Relaxed structures: MgPd2Au5

In MgPd2Au5, one Pd atom in 8 was replaced by Ni or Ag. All runs used one cell of 32 atoms, in which the atoms and the lattice relaxed.

MgPd2Au5 (Pbam), relaxed in HSE06:
{"group": "Pbam", "cell": {"a": 5.758, "b": 11.516, "c": 4.037}, "sites": [["Au", "2c", 0, 0.5, 0], ["Au", "4g", 0.0034, 0.7538, 0], ["Au", "4h", 0.247, 0.3756, 0.5], ["Mg", "2a", 0, 0, 0], ["Pd", "4h", 0.2445, 0.1218, 0.5]]}

Ni substituting for Pd in MgPd2Au5 (Pbam), 1 in 8, relaxed in r2SCAN:
32
Lattice="-5.7193 -0.0246 -4.0437 5.7193 0.0246 -4.0437 -0.0492 -11.4458 0" pbc="T T T"
Au -1.4 -10.073 -6.066
Ni 1.443 -9.983 -6.066
Au 1.429 -7.151 -6.066
Pd -1.451 -7.15 -6.066
Au -1.471 -4.324 -6.066
Pd 1.404 -4.305 -6.066
Pd -1.473 -1.415 -6.066
Au 1.365 -1.305 -6.066
Au 2.766 -11.396 -4.067
Au 0.023 -8.684 -4.085
Au 2.856 -8.532 -4.054
Au 2.818 -2.89 -4.057
Au -0.033 -2.807 -4.053
Au -2.953 -11.421 -4.02
Au -5.696 -8.709 -4.002
Au -2.864 -8.557 -4.033
Au -5.736 -5.761 -4.041
Mg -2.879 -5.738 -4.041
Au -0.016 -5.736 -4.047
Mg 2.84 -5.713 -4.047
Au -2.901 -2.915 -4.03
Au 5.686 -2.782 -4.034
Mg -0.028 -0.008 -4.023
Au -1.479 -10.027 -2.022
Pd 1.394 -10.029 -2.022
Pd -1.432 -7.148 -2.022
Au 1.425 -7.14 -2.022
Au -1.462 -4.324 -2.022
Pd 1.408 -4.311 -2.022
Pd -1.46 -1.411 -2.022
Au 1.398 -1.403 -2.022
Mg -0.028 -0.008 -0.021

Ni substituting for Pd in MgPd2Au5 (Pbam), 1 in 8, relaxed in PBEsol:
32
Lattice="-5.6709 -0.0188 -4.009 5.6709 0.0188 -4.009 -0.0375 -11.3529 0" pbc="T T T"
Au 0.01 -8.595 -7.984
Au -0.017 -2.795 -8.01
Au -1.396 -9.977 -6.013
Ni 1.433 -9.899 -6.013
Pd -1.439 -7.095 -6.013
Au 1.409 -7.1 -6.013
Au -1.442 -4.28 -6.013
Pd 1.402 -4.265 -6.013
Pd -1.447 -1.405 -6.013
Au 1.374 -1.318 -6.013
Au -2.91 -11.331 -3.988
Au 2.76 -11.313 -4.03
Au 0.01 -8.595 -4.043
Au -2.85 -8.497 -3.997
Au 2.821 -8.479 -4.021
Au -5.683 -5.707 -4.006
Mg -2.85 -5.689 -4.006
Au -0.012 -5.688 -4.012
Mg 2.821 -5.67 -4.012
Au -2.859 -2.878 -3.998
Au 2.812 -2.859 -4.02
Au -0.017 -2.795 -4.017
Mg -0.022 -0.005 -3.995
Mg 5.649 0.014 -4.023
Au -1.464 -9.942 -2.004
Pd 1.388 -9.945 -2.004
Pd -1.423 -7.093 -2.004
Au 1.407 -7.09 -2.004
Au -1.434 -4.28 -2.004
Pd 1.405 -4.273 -2.004
Pd -1.437 -1.403 -2.004
Au 1.4 -1.399 -2.004

Ni substituting for Pd in MgPd2Au5 (Pbam), 1 in 8, relaxed in HSE06:
32
Lattice="-5.7363 -0.0277 -4.0364 5.7363 0.0277 -4.0364 -0.0554 -11.4757 0" pbc="T T T"
Au -0.019 -8.691 -8.038
Au -1.444 -10.081 -6.055
Ni 1.402 -10.03 -6.055
Pd -1.491 -7.153 -6.055
Au 1.399 -7.187 -6.055
Au -1.447 -4.318 -6.055
Pd 1.44 -4.331 -6.055
Pd -1.443 -1.406 -6.055
Au 1.402 -1.336 -6.055
Au 2.773 -11.428 -4.059
Au -0.019 -8.691 -4.071
Au -2.964 -11.456 -4.014
Au -2.911 -8.591 -4.029
Au 2.825 -8.563 -4.044
Au -5.757 -5.778 -4.033
Mg -2.891 -5.754 -4.033
Au -0.02 -5.751 -4.04
Mg 2.845 -5.727 -4.039
Au -5.739 -2.852 -4.028
Au -2.878 -2.913 -4.023
Au 2.858 -2.885 -4.049
Au -0.003 -2.825 -4.045
Mg -0.022 -0.004 -4.024
Mg 5.714 0.023 -4.048
Pd 1.362 -10.069 -2.018
Au -1.516 -10.042 -2.018
Pd -1.477 -7.153 -2.018
Au 1.392 -7.173 -2.018
Au -1.437 -4.319 -2.018
Pd 1.443 -4.336 -2.018
Pd -1.43 -1.401 -2.018
Au 1.432 -1.42 -2.018

Ag substituting for Pd in MgPd2Au5 (Pbam), 1 in 8, relaxed in r2SCAN:
32
Lattice="-5.743 -0.0107 -4.0674 5.743 0.0107 -4.0674 -0.0215 -11.4782 0" pbc="T T T"
Au -1.42 -10.079 -6.101
Ag 1.449 -10.027 -6.101
Pd -1.421 -7.162 -6.101
Au 1.453 -7.112 -6.101
Au -1.466 -4.336 -6.101
Pd 1.418 -4.307 -6.101
Pd -1.434 -1.419 -6.101
Au 1.396 -1.401 -6.101
Au -5.734 -8.665 -4.079
Au 0.009 -8.654 -4.055
Au -2.854 -8.552 -4.084
Au 2.889 -8.541 -4.051
Mg -2.878 -5.738 -4.072
Au -0.01 -5.735 -4.062
Mg 2.865 -5.727 -4.062
Au -2.9 -2.93 -4.07
Au 2.843 -2.919 -4.065
Au -0.029 -2.827 -4.064
Au 5.714 -2.816 -4.071
Au -2.878 -0.017 -4.082
Au 2.865 -0.006 -4.053
Mg -0.034 -0.034 -4.02
Au -1.419 -10.068 -2.034
Pd 1.43 -10.063 -2.034
Pd -1.45 -7.155 -2.034
Au 1.449 -7.139 -2.034
Au -1.47 -4.331 -2.034
Pd 1.422 -4.321 -2.034
Pd -1.471 -1.422 -2.034
Au 1.407 -1.423 -2.034
Au -0.01 -5.735 -0.005
Mg -0.034 -0.034 -0.047

Ag substituting for Pd in MgPd2Au5 (Pbam), 1 in 8, relaxed in PBEsol:
32
Lattice="-5.6917 -0.0084 -4.0343 5.6917 0.0084 -4.0343 -0.0168 -11.3797 0" pbc="T T T"
Au -1.422 -9.983 -6.051
Ag 1.426 -9.948 -6.051
Pd -1.414 -7.103 -6.051
Au 1.427 -7.064 -6.051
Au -1.438 -4.289 -6.051
Pd 1.414 -4.27 -6.051
Pd -1.417 -1.411 -6.051
Au 1.4 -1.402 -6.051
Au -0.002 -8.569 -4.024
Au -2.841 -8.489 -4.048
Au 2.851 -8.48 -4.021
Mg -2.851 -5.689 -4.038
Au -0.008 -5.685 -4.03
Mg 2.841 -5.68 -4.03
Au -2.858 -2.893 -4.037
Au 2.834 -2.885 -4.031
Au -0.013 -2.811 -4.031
Au 5.678 -2.803 -4.037
Au -2.85 -0.015 -4.047
Mg -0.027 -0.027 -3.995
Au 2.842 -0.007 -4.022
Au -1.417 -9.973 -2.017
Pd 1.415 -9.972 -2.017
Pd -1.438 -7.097 -2.017
Au 1.424 -7.087 -2.017
Au -1.442 -4.285 -2.017
Pd 1.417 -4.28 -2.017
Pd -1.447 -1.413 -2.017
Au 1.409 -1.416 -2.017
Au -0.002 -8.569 -0.01
Au -0.008 -5.685 -0.004
Mg -0.027 -0.027 -0.04

Ag substituting for Pd in MgPd2Au5 (Pbam), 1 in 8, relaxed in HSE06:
32
Lattice="-5.7599 -0.0159 -4.0608 5.7599 0.0159 -4.0608 -0.0319 -11.5095 0" pbc="T T T"
Au -1.463 -10.092 -6.091
Ag 1.416 -10.065 -6.091
Pd -1.465 -7.166 -6.091
Au 1.42 -7.147 -6.091
Au -1.443 -4.33 -6.091
Pd 1.452 -4.334 -6.091
Pd -1.409 -1.409 -6.091
Au 1.429 -1.421 -6.091
Au -2.9 -8.587 -4.078
Mg -2.891 -5.755 -4.066
Au -0.015 -5.75 -4.056
Mg 2.869 -5.739 -4.056
Au -5.759 -2.863 -4.063
Au -2.879 -2.928 -4.063
Au 2.881 -2.913 -4.058
Au 0.001 -2.847 -4.058
Au -2.887 -0.019 -4.077
Au -0.03 -8.665 -4.049
Au 2.86 -8.571 -4.043
Mg -0.039 -0.04 -4.006
Au 2.873 -0.003 -4.045
Au -1.462 -10.08 -2.03
Pd 1.393 -10.103 -2.03
Pd -1.491 -7.161 -2.03
Au 1.416 -7.173 -2.03
Au -1.447 -4.328 -2.03
Pd 1.455 -4.346 -2.03
Pd -1.446 -1.416 -2.03
Au 1.44 -1.443 -2.03
Mg -0.039 -0.04 -0.055
Au -0.03 -8.665 -0.012
Au -0.015 -5.75 -0.005
